SbAlCl6 (C2/m)

This crystal was derived from SbAlI6 (C2/m) by replacing I by Cl.

How was it computed?
VASP relaxed the cell in HSE06+D3, with PBE PAW potentials (Al, Cl, Sb_GW), a 370 eV cutoff, Gaussian smearing of 0.02 eV, 25% exact exchange screened at 0.2 1/Å, and energies, forces and stresses corrected to twice the k-points along each axis by r2SCAN's change. That geometry also served for G0W0@r2SCAN (VASP).

Computing times, on virtual CPUs of a shared AMD EPYC server
Method | k-points | One run
HSE06+D3 (VASP) | 2×2×3 | 4.3 min on 16 CPUs
r2SCAN+D3(BJ) (VASP) | 3×3×4 | 3.6 min on 4 CPUs
r2SCAN+rVV10 (VASP) | 3×3×4 | 14 min on 1 CPU
DD-r2SCANH (VASP) | 2×2×2 | 2.7 min on 12 CPUs
G0W0@r2SCAN (VASP) | 2×2×2 | 12 min on 16 CPUs
One run is the wall time to compute the 16-atom cell from scratch, at fixed geometry with those k-points, plus any analysis of its bands, orbitals and charges, which differs between methods. One run of DD-r2SCANH (VASP) leaves out the run for its permittivity. Semilocal runs correct the energies, forces and stresses of HSE06+D3 (VASP) for a coarse k-mesh, and a single run's time leaves them out.

The G0W0@r2SCAN gap is rough, as its basis and k-mesh aren't fully converged. Spin-orbit coupling is left out of the properties listed below, though the crystal holds Sb. HSE06+D3 (VASP): In tests on layered crystals, this functional mostly had a layer's own lattice within 1%, but put the layers 2 to 3% too far apart. The HSE06+D3 k-mesh is coarse, which can put its gap about 0.05 eV off.

Where are the atoms?
The crystal is monoclinic (C2/m). Its primitive cell in POSCAR format:
SbAlCl6
1.0
7.3084 -5.7882 0.3967
7.3084 5.7882 0.3967
-2.6016 0 5.9528
Al Sb Cl
2 2 12
Direct
0.7889 0.7889 0.6346
0.2111 0.2111 0.3654
0.8178 0.1822 0
0.1822 0.8178 0
0.4074 0.7752 0.89
0.2248 0.5926 0.11
0.5926 0.2248 0.11
0.7752 0.4074 0.89
0.2857 0.982 0.4255
0.018 0.7143 0.5745
0.7143 0.018 0.5745
0.982 0.2857 0.4255
0.1814 0.1814 0.0179
0.8186 0.8186 0.9821
0.357 0.357 0.5666
0.643 0.643 0.4334

What does the calculation predict?
Band gap (eV): HSE06+D3 gives 4.56, G0W0@r2SCAN gives 6.09
Volume per atom (Å³): HSE06+D3 gives 32.22
Harmonic-mean hole mass (m_e): HSE06+D3 gives 2.38

In HSE06+D3 the gap is indirect; the valence edge is mainly Cl p and Sb s. Local-orbital vdW-DF-C09 in the program SIESTA disagrees on the volume per atom, giving 27.67 Å³. Rev-vdW-DF2 in the program VASP disagrees on the volume per atom, giving 29.19 Å³.

What is known of its stability?
At 0 K, the machine-learned potential PET-OMat-S+D3(BJ) finds no imaginary vibration in a supercell of 32 atoms.